Relaxed structures: TiCuAl4

The amount of Ge in TiCuAl4 was varied, by putting it in place of one Al atom in cells of 24 and 6 atoms. In each cell the atoms and the lattice relaxed.

TiCuAl4 (I4/mmm), relaxed in vdW-DF-cx (Quantum ESPRESSO):
{"group": "I4/mmm", "cell": {"a": 6.329, "c": 5.474}, "sites": [["Al", "8f", 0.25, 0.25, 0.25], ["Cu", "2b", 0, 0, 0.5], ["Ti", "2a", 0, 0, 0]]}

TiCuAl4 (I4/mmm), relaxed in r2SCAN-L (VASP):
{"group": "I4/mmm", "cell": {"a": 6.348, "c": 5.474}, "sites": [["Al", "8f", 0.25, 0.25, 0.25], ["Cu", "2b", 0, 0, 0.5], ["Ti", "2a", 0, 0, 0]]}

Ge substituting for Al in TiCuAl4 (I4/mmm), 6.25% Ge, relaxed in r2SCAN (VASP):
{"group": "C2/m", "cell": {"a": 14.03, "b": 8.977, "c": 8.921, "beta": 128.46}, "sites": [["Al", "2a", 0, 0, 0], ["Al", "2b", 0, 0.5, 0], ["Al", "2d", 0, 0.5, 0.5], ["Al", "4e", 0.25, 0.25, 0], ["Al", "4f", 0.25, 0.25, 0.5], ["Al", "4i", 0.2482, 0.5, 0.2461], ["Al", "4i", 0.2498, 0.5, 0.7458], ["Al", "8j", 0.0005, 0.2515, 0.7636], ["Cu", "4i", 0.1255, 0.5, 0.3756], ["Cu", "4i", 0.1287, 0, 0.8838], ["Ge", "2c", 0, 0, 0.5], ["Ti", "4i", 0.1207, 0, 0.3779], ["Ti", "4i", 0.1249, 0.5, 0.8743]]}

Ge substituting for Al in TiCuAl4 (I4/mmm), 25% Ge, relaxed in r2SCAN (VASP):
6
Lattice="-3.2166 3.1124 2.7686 3.1124 -3.2166 2.7686 3.1361 3.1361 -2.8873" pbc="T T T"
Al 1.568 1.568 -1.444
Ti 0 0 0
Ge 1.516 1.516 1.325
Al 1.556 -1.608 1.384
Al -1.608 1.556 1.384
Cu -0.052 -0.052 2.769

Ge substituting for Al in TiCuAl4 (I4/mmm), 25% Ge, relaxed in vdW-DF-cx (Quantum ESPRESSO):
6
Lattice="-3.2002 3.0974 2.7679 3.0974 -3.2002 2.7679 3.1204 3.1204 -2.8855" pbc="T T T"
Al 1.56 1.56 -1.443
Ti 0 0 0
Ge 1.509 1.509 1.325
Al 1.549 -1.6 1.384
Al -1.6 1.549 1.384
Cu -0.051 -0.051 2.768

Ge substituting for Al in TiCuAl4 (I4/mmm), 25% Ge, relaxed in r2SCAN-L (VASP):
6
Lattice="-3.2097 3.1082 2.7717 3.1082 -3.2097 2.7717 3.138 3.138 -2.8873" pbc="T T T"
Al 1.569 1.569 -1.444
Ti 0 0 0
Ge 1.518 1.518 1.328
Al 1.554 -1.605 1.386
Al -1.605 1.554 1.386
Cu -0.051 -0.051 2.772
